Computed properties of Eu2HFCl2 (P-4m2)

This crystal was modelled from EuFCl (P4/nmm) by making a 1 + 1 superlattice of F and H (100) planes.

VASP relaxed the cell in PBEsol, with PBE PAW potentials (H, F, Cl, Eu), a 520 eV cutoff, Gaussian smearing of 0.02 eV. That geometry also served for the hybrid HSE06 (VASP) and PBEsol+SOC (VASP). A copy was also relaxed with the machine-learned potential SevenNet-0.

Computing times, on virtual CPUs of a shared Intel Xeon server
Method | k-points | One run
PBEsol (VASP) | 7×7×4 | 74 s on 8 CPUs
PBEsol+SOC (VASP) | 7×7×4 | 28 min on 6 CPUs
r2SCAN (VASP) | 7×7×4 | 2.9 min on 12 CPUs
HSE06 (VASP) | 4×4×2 | 3.3 min on 16 CPUs
HSEsol (VASP) | 4×4×2 | 3.3 min on 16 CPUs
SevenNet-0 | n/a | under 1 s on 1 CPU
One run is the wall time to compute the 6-atom cell from scratch, at fixed geometry with those k-points, plus any analysis of its bands, orbitals and charges, which differs between methods.

PBEsol: Without U the 4f levels lie too near the Fermi level. HSE06: An open 4f shell can settle in one of several states. PBEsol+SOC: Without U the 4f levels lie too near the Fermi level; the spins' axis needn't be the easy one; such a functional's orbital moments tend to be too small, by 30 to 50% in metallic Fe and Co and several times over in CoO; the orbital moments and any gap depend on which of an open shell's states the run finds, which needn't be the lowest. The spins were started parallel, and another order may lie lower.

The crystal is tetragonal, P-4m2 (No. 115), with a = 3.978 Å, c = 6.821 Å. Its sites are H 1a (0, 0, 0); F 1b (1/2, 1/2, 0); Cl 2g (1/2, 0, 0.354); Eu 2g (0, 1/2, 0.205).

At 0 K, SevenNet-0 finds no imaginary vibration in a supercell of 48 atoms.

Property | Method and value
Band gap (eV) | PBEsol gives 0.30, HSE06 gives 2.31, PBEsol+SOC gives 0.11
Formation energy (eV/atom) | PBEsol gives −2.385, SevenNet-0 gives −2.356
Spin moment per atom (μB) | PBEsol gives 2.33, HSE06 gives 2.33, PBEsol+SOC gives 2.32
Volume per atom (Å³) | PBEsol gives 17.99, SevenNet-0 gives 19.39
Bulk modulus (GPa) | SevenNet-0 gives 45

In PBEsol the valence edge is mainly Eu f; the conduction edge is mainly Eu f and Eu d.